Computed properties of Ru2CoNi (R-3m)

The starting structure is that of Co (Fm-3m), with 1/2 of the Co replaced by Ru and 1/4 of the Co replaced by Ni in one ordered arrangement.

Method
The geometry is from PBEsol (VASP, 450 eV cutoff) under symmetry constraints. Values from the machine-learned potential MACE-MPA-0 follow a separate relaxation.

Computing times, on virtual CPUs of a shared server
Method | k-points | One run
PBEsol (VASP) | 17×17×17 | 3.5 min on 8 CPUs
MACE-MPA-0 | n/a | under 1 s on 1 CPU
One run is the wall time to compute the 4-atom cell from scratch, at fixed geometry with those k-points, plus any analysis of its bands, orbitals and charges, which differs between methods.

The density of states is a broadened average over interpolated bands, and can be 20% or more from the value at the Fermi level itself. The Fermi velocity is from interpolated bands, which at times puts it 10 to 20% too low. Bulk Ru2CoNi was computed with parallel spins. At its relaxed geometry under PBEsol, one antiparallel start ends about 40 meV per magnetic atom higher, and no other order was tried.

Properties
Property | Method and value
Formation energy (eV/atom) | PBEsol gives 0.173, MACE-MPA-0 gives 0.188
Spin moment per atom (μB) | PBEsol gives 0.23
Volume per atom (Å³) | PBEsol gives 11.97, MACE-MPA-0 gives 12.58
Bulk modulus (GPa) | MACE-MPA-0 gives 243
Density of states at E_F (states/eV per atom) | PBEsol gives 1.29
Mean Fermi velocity (10⁵ m/s) | PBEsol gives 3.5

It has no band gap in PBEsol, and the states at the Fermi level are mainly Ru d, Co d and Ni d.

Stability
At 0 K, MACE-MPA-0 finds no imaginary vibration in a supercell of 64 atoms. In PBEsol it is unstable against its elements.

Structure
data_Ru2CoNi
_symmetry_space_group_name_H-M 'R-3m'
_symmetry_Int_Tables_number 166
_cell_length_a 2.584
_cell_length_b 2.584
_cell_length_c 24.836
_cell_angle_alpha 90
_cell_angle_beta 90
_cell_angle_gamma 120
loop_
_atom_site_label
_atom_site_fract_x
_atom_site_fract_y
_atom_site_fract_z
Co1 0 0 0
Ni1 0 0 0.5
Ru1 0 0 0.251